Relaxed structures: CuPbF6

In CuPbF6, one Cu atom in 4 was replaced by Al, Ga or Au. All runs used one cell of 32 atoms, in which the atoms and the lattice relaxed.

CuPbF6 (P-1), spin-polarized, relaxed in r2SCAN:
{"group": "P-1", "cell": {"a": 5.088, "b": 5.118, "c": 5.525, "alpha": 63.42, "beta": 89.65, "gamma": 62.36}, "sites": [["Cu", "1f", 0.5, 0, 0.5], ["F", "2i", 0.1016, 0.5105, 0.2443], ["F", "2i", 0.2616, 0.8546, 0.7353], ["F", "2i", 0.3992, 0.8703, 0.2555], ["Pb", "1a", 0, 0, 0]]}

CuPbF6 (P-1), spin-polarized, relaxed in r2SCAN+rVV10:
{"group": "P-1", "cell": {"a": 4.974, "b": 4.98, "c": 5.492, "alpha": 89.59, "beta": 64.11, "gamma": 62.34}, "sites": [["Cu", "1g", 0, 0.5, 0.5], ["F", "2i", 0.1435, 0.5887, 0.7445], ["F", "2i", 0.1619, 0.7358, 0.2634], ["F", "2i", 0.4928, 0.9124, 0.7546], ["Pb", "1a", 0, 0, 0]]}

CuPbF6 (P-1), spin-polarized, relaxed in r2SCANh:
{"group": "P-1", "cell": {"a": 5.091, "b": 5.118, "c": 5.515, "alpha": 63.4, "beta": 89.69, "gamma": 62.38}, "sites": [["Cu", "1f", 0.5, 0, 0.5], ["F", "2i", 0.0983, 0.515, 0.2413], ["F", "2i", 0.2615, 0.858, 0.7381], ["F", "2i", 0.3934, 0.8719, 0.2559], ["Pb", "1a", 0, 0, 0]]}

CuPbF6 (P-1), spin-polarized, relaxed in HSE06:
{"group": "P-1", "cell": {"a": 5.306, "b": 5.403, "c": 5.56, "alpha": 62.38, "beta": 89.82, "gamma": 62.51}, "sites": [["Cu", "1f", 0.5, 0, 0.5], ["F", "2i", 0.1221, 0.5272, 0.2366], ["F", "2i", 0.2566, 0.8913, 0.7358], ["F", "2i", 0.3663, 0.9005, 0.2541], ["Pb", "1a", 0, 0, 0]]}

Al substituting for Cu in CuPbF6 (P-1), 1 in 4, spin-polarized, relaxed in r2SCAN:
32
Lattice="-5.1483 -2.8244 -4.7756 -0.3354 6.2604 -4.7012 7.8258 -4.5387 -0.0464" pbc="T T T"
F 1.347 0.293 -8.295
F -1.029 1.875 -8.323
F -3.79 3.63 -8.15
Cu -0.186 0.264 -7.154
F 0.918 -4.257 -6.052
F -1.688 0.296 -6.059
F -2.247 3.518 -6.103
F 3.259 -2.986 -6.012
F 3.456 0.395 -6.033
F 0.694 1.571 -6.001
F -1.788 -2.912 -5.946
F -4.472 -1.284 -5.9
F 0.636 -1.299 -5.925
Pb -0.026 -2.851 -4.782
Pb -2.742 1.718 -4.738
Pb 2.368 1.749 -4.741
F 1.706 0.196 -3.599
F 6.814 0.182 -3.623
F 4.13 1.81 -3.577
F 1.648 -2.673 -3.522
F -1.113 -1.498 -3.49
F 4.03 -1.399 -3.465
F -0.917 1.884 -3.511
F 1.424 3.154 -3.472
F 4.589 -4.62 -3.421
Al -2.574 -1.412 -2.388
Cu 2.528 -1.367 -2.37
Cu -0.168 3.13 -2.351
F 6.132 -4.733 -1.373
F 3.371 -2.977 -1.201
F 0.995 -1.395 -1.228
Pb 0 0 0

Al substituting for Cu in CuPbF6 (P-1), 1 in 4, spin-polarized, relaxed in PBEsol:
32
Lattice="-5.4202 -3.0687 -4.6709 -0.1775 6.3675 -4.5304 8.2187 -4.5509 -0.2485" pbc="T T T"
F 1.503 0.012 -8.215
F -0.724 1.696 -8.091
F -3.832 3.686 -7.924
Cu -0.084 0.189 -7.028
F 1.14 -4.247 -6.042
F 3.688 -3.234 -6.016
F 3.866 0.484 -6.036
F -1.759 -3.275 -5.943
F -4.889 -1.435 -5.863
F 0.479 -1.298 -5.902
F -1.669 0.422 -5.865
F 0.949 1.398 -5.922
F -2.33 3.425 -5.852
Pb -0.023 -3.002 -4.752
Pb 2.644 1.75 -4.698
Pb -2.799 1.649 -4.601
F 4.951 -4.677 -3.598
F 4.29 -1.674 -3.585
F 7.51 0.183 -3.587
F 1.672 -2.65 -3.528
F 2.143 0.046 -3.547
F 4.38 2.023 -3.507
F -1.245 -1.736 -3.413
F -1.067 1.981 -3.434
F 1.481 2.995 -3.408
Cu 2.705 -1.441 -2.422
Al -2.71 -1.534 -2.335
Cu -0.089 3.184 -2.265
F 6.453 -4.938 -1.525
F 3.346 -2.948 -1.358
F 1.118 -1.264 -1.234
Pb 0 0 0

Al substituting for Cu in CuPbF6 (P-1), 1 in 4, spin-polarized, relaxed in r2SCAN+rVV10:
32
Lattice="-5.0302 -2.7288 -4.7947 -0.3442 6.0919 -4.7277 7.6512 -4.4237 -0.029" pbc="T T T"
F -1.087 1.83 -8.355
F 1.33 0.361 -8.319
F -3.686 3.479 -8.185
Cu -0.199 0.267 -7.183
F 0.872 -4.204 -6.059
F -1.695 0.222 -6.084
F -2.128 3.432 -6.145
F -1.777 -2.761 -5.953
F 3.141 -2.826 -6.029
F 3.336 0.317 -6.046
F 0.615 1.601 -6.017
F -4.296 -1.209 -5.912
F 0.693 -1.24 -5.949
Pb -0.015 -2.762 -4.796
Pb -2.687 1.682 -4.761
Pb 2.291 1.701 -4.756
F 6.573 0.148 -3.64
F 1.584 0.179 -3.602
F 4.053 1.7 -3.598
F 1.662 -2.662 -3.535
F -1.059 -1.378 -3.506
F 3.972 -1.283 -3.467
F -0.864 1.766 -3.522
F 1.404 3.143 -3.493
F 4.405 -4.492 -3.406
Al -2.515 -1.364 -2.397
Cu 2.475 -1.328 -2.369
Cu -0.172 3.046 -2.364
F 5.963 -4.539 -1.366
F 3.364 -2.89 -1.197
F 0.946 -1.422 -1.233
Pb 0 0 0

Al substituting for Cu in CuPbF6 (P-1), 1 in 4, spin-polarized, relaxed in r2SCANh:
32
Lattice="-5.1459 -2.8191 -4.767 -0.3392 6.2595 -4.6949 7.8179 -4.5369 -0.0378" pbc="T T T"
F 1.331 0.28 -8.287
F -1.043 1.892 -8.309
F -3.816 3.649 -8.14
Cu -0.193 0.267 -7.136
F -2.27 3.515 -6.102
F 0.907 -4.243 -6.02
F 3.254 -2.991 -5.988
F -1.687 0.294 -6.038
F 3.452 0.418 -6.013
F 0.713 1.569 -5.985
F -1.774 -2.911 -5.919
F -4.461 -1.298 -5.877
F 0.639 -1.314 -5.9
Pb -0.031 -2.851 -4.77
Pb -2.743 1.72 -4.731
Pb 2.364 1.754 -4.73
F 1.694 0.217 -3.6
F 6.794 0.202 -3.623
F 4.107 1.815 -3.581
F 1.62 -2.666 -3.515
F -1.12 -1.514 -3.487
F 4.02 -1.39 -3.462
F -0.921 1.895 -3.512
F 1.426 3.146 -3.48
F 4.603 -4.612 -3.398
Al -2.573 -1.41 -2.384
Cu 2.526 -1.364 -2.363
Cu -0.17 3.13 -2.347
F 6.149 -4.745 -1.36
F 3.375 -2.988 -1.191
F 1.001 -1.376 -1.213
Pb 0 0 0

Al substituting for Cu in CuPbF6 (P-1), 1 in 4, spin-polarized, relaxed in HSE06:
32
Lattice="-5.3599 -2.9545 -4.7244 -0.3431 6.5798 -4.6756 8.1563 -4.7626 -0.0468" pbc="T T T"
F 1.344 0.175 -8.266
F -0.946 2.039 -8.283
F -4.037 3.986 -8.108
Cu -0.181 0.308 -7.097
F 1.014 -4.286 -5.98
F -1.685 0.489 -6.003
F 3.68 0.594 -5.995
F 0.857 1.532 -5.969
F -2.537 3.697 -6.047
F 3.501 -3.271 -5.936
F -1.768 -3.172 -5.897
F -4.784 -1.416 -5.852
F 0.521 -1.388 -5.825
Pb -0.039 -2.978 -4.735
Pb -2.851 1.813 -4.7
Pb 2.492 1.841 -4.711
F 1.933 0.251 -3.622
F 7.237 0.278 -3.595
F 1.597 -2.669 -3.478
F -1.226 -1.731 -3.452
F 4.221 2.034 -3.55
F -1.047 2.134 -3.511
F 1.44 3.148 -3.466
F 4.99 -4.835 -3.4
F 4.139 -1.626 -3.444
Al -2.68 -1.477 -2.362
Cu 2.634 -1.445 -2.35
Cu -0.172 3.29 -2.338
F 6.49 -5.123 -1.339
F 3.399 -3.177 -1.164
F 1.11 -1.312 -1.181
Pb 0 0 0

Ga substituting for Cu in CuPbF6 (P-1), 1 in 4, spin-polarized, relaxed in r2SCAN:
32
Lattice="-5.2476 -2.9576 -4.7382 -0.1593 6.1472 -4.6165 7.9503 -4.376 -0.2513" pbc="T T T"
F 1.598 0.188 -8.41
F -0.779 1.649 -8.229
F -3.651 3.384 -8.085
Cu -0.078 0.198 -7.151
F 1.103 -4.233 -6.172
F 3.509 -2.922 -6.057
F 3.655 0.363 -6.106
F -1.747 -3.089 -6.026
F 0.586 -1.238 -6.043
F 0.823 1.448 -6.003
F -4.533 -1.433 -5.932
F -1.778 0.27 -5.936
F -2.064 3.261 -5.93
Pb 0.021 -2.9 -4.854
Pb 2.522 1.714 -4.752
Pb -2.703 1.595 -4.677
F 4.607 -4.447 -3.676
F 4.321 -1.456 -3.67
F 7.076 0.247 -3.674
F 1.721 -2.634 -3.603
F 1.958 0.052 -3.563
F 4.291 1.903 -3.58
F -1.112 -1.549 -3.5
F -0.965 1.735 -3.549
F 1.44 3.047 -3.434
Cu 2.622 -1.385 -2.455
Ga -2.624 -1.479 -2.369
Cu -0.08 3.074 -2.308
F 6.194 -4.57 -1.521
F 3.322 -2.835 -1.377
F 0.946 -1.374 -1.196
Pb 0 0 0

Ga substituting for Cu in CuPbF6 (P-1), 1 in 4, spin-polarized, relaxed in PBEsol:
32
Lattice="-5.4403 -3.089 -4.6953 -0.1704 6.3833 -4.5456 8.244 -4.559 -0.2582" pbc="T T T"
F 1.524 -0.017 -8.24
F -0.686 1.704 -8.125
F -3.827 3.591 -7.984
Cu -0.082 0.189 -7.062
F 1.178 -4.253 -6.082
F 3.731 -3.219 -6.078
F -1.743 -3.335 -5.976
F 0.478 -1.313 -5.965
F 3.826 0.432 -6.018
F -4.904 -1.433 -5.867
F -1.676 0.423 -5.886
F 0.944 1.382 -5.936
F -2.237 3.404 -5.831
Pb -0.002 -3.016 -4.795
Pb 2.635 1.751 -4.704
Pb -2.805 1.647 -4.62
F 4.87 -4.669 -3.669
F 1.689 -2.647 -3.563
F 4.31 -1.687 -3.613
F 7.538 0.168 -3.632
F -1.193 -1.697 -3.481
F 2.156 0.048 -3.534
F 4.376 2.07 -3.523
F -1.098 1.954 -3.421
F 1.455 2.989 -3.417
Cu 2.715 -1.453 -2.437
Ga -2.72 -1.545 -2.348
Cu -0.085 3.192 -2.273
F 6.46 -4.856 -1.515
F 3.32 -2.968 -1.375
F 1.11 -1.247 -1.259
Pb 0 0 0

Ga substituting for Cu in CuPbF6 (P-1), 1 in 4, spin-polarized, relaxed in r2SCAN+rVV10:
32
Lattice="-5.0911 -2.8746 -4.7631 -0.1391 5.9585 -4.6476 7.6994 -4.224 -0.2555" pbc="T T T"
F 1.587 0.275 -8.474
F -0.853 1.586 -8.284
F -3.481 3.202 -8.134
Cu -0.076 0.19 -7.196
F 1.021 -4.181 -6.226
F 3.503 0.288 -6.155
F -1.745 -2.909 -6.06
F 3.342 -2.746 -6.083
F 0.671 -1.189 -6.08
F 0.744 1.493 -6.05
F -4.308 -1.388 -5.958
F -1.761 0.165 -5.955
F -1.902 3.153 -5.974
Pb 0.025 -2.815 -4.88
Pb 2.444 1.675 -4.786
Pb -2.615 1.542 -4.705
F 4.371 -4.294 -3.692
F 4.231 -1.305 -3.712
F 6.777 0.247 -3.708
F 1.725 -2.633 -3.616
F 1.798 0.049 -3.587
F -0.873 1.606 -3.583
F 4.214 1.769 -3.606
F -1.034 -1.428 -3.511
F 1.449 3.041 -3.44
Cu 2.545 -1.331 -2.47
Ga -2.546 -1.437 -2.382
Cu -0.07 2.979 -2.324
F 5.95 -4.342 -1.532
F 3.322 -2.726 -1.383
F 0.882 -1.415 -1.193
Pb 0 0 0

Ga substituting for Cu in CuPbF6 (P-1), 1 in 4, spin-polarized, relaxed in r2SCANh:
32
Lattice="-5.2335 -2.9517 -4.7114 -0.1222 6.0955 -4.6063 7.934 -4.3182 -0.286" pbc="T T T"
F 1.657 0.206 -8.443
F -0.749 1.624 -8.219
F -3.622 3.348 -8.052
Cu -0.05 0.194 -7.139
F 1.12 -4.182 -6.174
F 3.691 0.397 -6.113
F -1.727 -3.063 -6.009
F 3.525 -2.862 -6.044
F 0.611 -1.227 -6.028
F 0.855 1.444 -5.996
F -4.507 -1.453 -5.906
F -1.803 0.24 -5.9
F -2.038 3.21 -5.91
Pb 0.034 -2.885 -4.851
Pb 2.544 1.711 -4.753
Pb -2.678 1.572 -4.659
F 4.616 -4.384 -3.694
F 4.382 -1.414 -3.704
F 7.085 0.278 -3.698
F 1.723 -2.619 -3.608
F 1.968 0.053 -3.575
F -0.947 1.688 -3.56
F 4.305 1.889 -3.595
F -1.113 -1.572 -3.491
F 1.459 3.008 -3.429
Cu 2.628 -1.368 -2.465
Ga -2.617 -1.476 -2.356
Cu -0.061 3.048 -2.303
F 6.2 -4.523 -1.552
F 3.327 -2.798 -1.384
F 0.921 -1.381 -1.161
Pb 0 0 0

Ga substituting for Cu in CuPbF6 (P-1), 1 in 4, spin-polarized, relaxed in HSE06:
32
Lattice="-5.4888 -3.0856 -4.6793 -0.1452 6.3933 -4.5703 8.3461 -4.5533 -0.2894" pbc="T T T"
F 1.677 0.061 -8.404
F -0.588 1.732 -8.156
F -3.91 3.665 -7.993
Cu -0.047 0.201 -7.088
F 1.268 -4.222 -6.112
F 3.959 0.561 -6.061
F -1.7 -3.375 -5.967
F 3.818 -3.159 -6.006
F 0.454 -1.311 -5.982
F -4.888 -1.546 -5.876
F -1.843 0.417 -5.873
F 1.003 1.352 -5.937
F -2.329 3.366 -5.85
Pb 0.04 -3.022 -4.822
Pb 2.673 1.776 -4.717
Pb -2.817 1.654 -4.625
F 5.042 -4.611 -3.689
F 4.555 -1.662 -3.666
F 7.6 0.3 -3.663
F 1.709 -2.597 -3.602
F 2.259 0.065 -3.557
F 4.412 2.13 -3.572
F -1.247 -1.807 -3.478
F -1.106 1.914 -3.533
F 1.444 2.976 -3.427
Cu 2.759 -1.447 -2.451
Ga -2.744 -1.543 -2.34
Cu -0.073 3.197 -2.285
F 6.623 -4.911 -1.546
F 3.3 -2.978 -1.383
F 1.035 -1.307 -1.135
Pb 0 0 0

Au substituting for Cu in CuPbF6 (P-1), 1 in 4, spin-polarized, relaxed in r2SCAN:
32
Lattice="-5.1312 -2.7546 -4.9155 -0.3904 6.3617 -4.9359 7.8139 -4.6089 0.0613" pbc="T T T"
F -3.735 3.554 -8.716
F -1.003 2.087 -8.629
F 1.359 0.347 -8.427
Cu -0.233 0.404 -7.342
F 0.992 -4.199 -6.151
F -1.737 -2.968 -6.151
F 3.392 -2.879 -6.219
F 0.606 -1.271 -6.157
F -1.785 0.404 -6.215
F -4.507 -1.209 -6.085
F 0.602 1.604 -6.12
F 3.239 0.259 -5.997
F -1.862 3.26 -5.967
Pb 0 -2.784 -4.94
Pb -2.761 1.804 -4.926
Pb 2.293 1.782 -4.85
F 4.154 -4.262 -3.823
F -0.947 -1.26 -3.793
F 1.69 -2.606 -3.671
F 6.799 0.207 -3.705
F 4.077 -1.406 -3.575
F 1.686 0.27 -3.633
F -1.099 1.877 -3.572
F 4.03 1.966 -3.639
F 1.301 3.197 -3.639
Au -2.566 -1.377 -2.458
Cu -0.195 3.181 -2.468
Cu 2.525 -1.406 -2.449
F 0.934 -1.349 -1.363
F 3.295 -3.088 -1.161
F 6.028 -4.556 -1.074
Pb 0 0 0

Au substituting for Cu in CuPbF6 (P-1), 1 in 4, spin-polarized, relaxed in PBEsol:
32
Lattice="-5.4095 -2.9279 -4.8374 -0.4473 6.5779 -4.7171 8.2855 -4.8605 -0.011" pbc="T T T"
F -3.923 3.804 -8.357
F -0.859 1.954 -8.257
F 1.284 0.037 -8.229
Cu -0.286 0.303 -7.141
F 3.707 -3.188 -6.157
F 1.148 -4.323 -6.075
F 3.507 0.276 -6.066
F -1.739 -3.346 -6.002
F 0.313 -1.321 -6.013
F -5.035 -1.233 -6.047
F -1.855 0.43 -5.996
F 0.701 1.414 -5.941
F -2.029 3.327 -5.794
Pb 0.017 -3.023 -4.831
Pb -2.928 1.825 -4.777
Pb 2.412 1.813 -4.734
F 4.458 -4.538 -3.771
F 1.728 -2.625 -3.625
F 4.283 -1.64 -3.569
F 2.116 0.111 -3.553
F 4.168 2.135 -3.564
F -1.078 -1.486 -3.499
F 7.463 0.023 -3.518
F 1.281 3.113 -3.49
F -1.278 1.978 -3.408
Au -2.705 -1.464 -2.419
Cu 2.715 -1.513 -2.425
Cu -0.224 3.289 -2.359
F 3.288 -3.165 -1.309
F 1.144 -1.247 -1.337
F 6.351 -5.015 -1.209
Pb 0 0 0

Au substituting for Cu in CuPbF6 (P-1), 1 in 4, spin-polarized, relaxed in r2SCAN+rVV10:
32
Lattice="-5.0392 -2.6605 -4.935 -0.4055 6.1748 -4.9495 7.6811 -4.4895 0.0753" pbc="T T T"
F -3.656 3.414 -8.764
F -1.084 2.011 -8.643
F 1.345 0.402 -8.452
Cu -0.238 0.396 -7.359
F -1.737 -2.807 -6.18
F 3.309 -2.741 -6.232
F 0.656 -1.215 -6.165
F -1.788 0.342 -6.235
F 0.952 -4.139 -6.15
F -4.37 -1.159 -6.14
F 0.565 1.62 -6.14
F 3.151 0.175 -5.994
F -1.774 3.192 -5.97
Pb -0.012 -2.702 -4.95
Pb 2.248 1.727 -4.859
Pb -2.722 1.757 -4.942
F 4.01 -4.167 -3.839
F -0.915 -1.15 -3.815
F 1.671 -2.595 -3.669
F 6.606 0.184 -3.669
F 1.284 3.163 -3.659
F 4.024 -1.317 -3.574
F 1.581 0.24 -3.644
F -1.073 1.765 -3.577
F 3.973 1.832 -3.629
Cu 2.474 -1.371 -2.451
Au -2.52 -1.33 -2.467
Cu -0.203 3.087 -2.475
F 0.892 -1.377 -1.357
F 3.32 -2.986 -1.166
F 5.892 -4.39 -1.045
Pb 0 0 0
